Relaxed structures: CoPt2Ni

Biaxial strain was applied to CoPt2Ni in the (0001) plane. Positive strain is tensile. The atoms and the rest of the lattice relaxed, so that the only stress is the imposed one.

CoPt2Ni (P3m1), -3% biaxial strain in the (0001) plane, spin-polarized, relaxed in PBEsol (VASP):
{"group": "P3m1", "cell": {"a": 2.584, "c": 8.733}, "sites": [["Co", "1a", 0, 0, 0.609], ["Ni", "1b", "1/3", "2/3", 0.3928], ["Pt", "1a", 0, 0, 0.1435], ["Pt", "1b", "1/3", "2/3", 0.8546]]}

CoPt2Ni (P3m1), -1.5% biaxial strain in the (0001) plane, spin-polarized, relaxed in PBEsol (VASP):
{"group": "P3m1", "cell": {"a": 2.624, "c": 8.629}, "sites": [["Co", "1a", 0, 0, 0.6092], ["Ni", "1b", "1/3", "2/3", 0.3928], ["Pt", "1a", 0, 0, 0.1433], ["Pt", "1b", "1/3", "2/3", 0.8548]]}

CoPt2Ni (P3m1), +1.5% biaxial strain in the (0001) plane, spin-polarized, relaxed in PBEsol (VASP):
{"group": "P3m1", "cell": {"a": 2.704, "c": 8.406}, "sites": [["Co", "1a", 0, 0, 0.6095], ["Ni", "1b", "1/3", "2/3", 0.3927], ["Pt", "1a", 0, 0, 0.1429], ["Pt", "1b", "1/3", "2/3", 0.8549]]}

CoPt2Ni (P3m1), +3% biaxial strain in the (0001) plane, spin-polarized, relaxed in PBEsol (VASP):
{"group": "P3m1", "cell": {"a": 2.744, "c": 8.29}, "sites": [["Co", "1a", 0, 0, 0.6096], ["Ni", "1b", "1/3", "2/3", 0.3927], ["Pt", "1a", 0, 0, 0.1428], ["Pt", "1b", "1/3", "2/3", 0.8549]]}

CoPt2Ni (P3m1), +3% biaxial strain in the (0001) plane, other dimensions held, spin-polarized, relaxed in PBEsol (VASP):
{"group": "P3m1", "cell": {"a": 2.744, "c": 8.519}, "sites": [["Co", "1a", 0, 0, 0.61], ["Ni", "1b", "1/3", "2/3", 0.3927], ["Pt", "1a", 0, 0, 0.143], ["Pt", "1b", "1/3", "2/3", 0.8544]]}
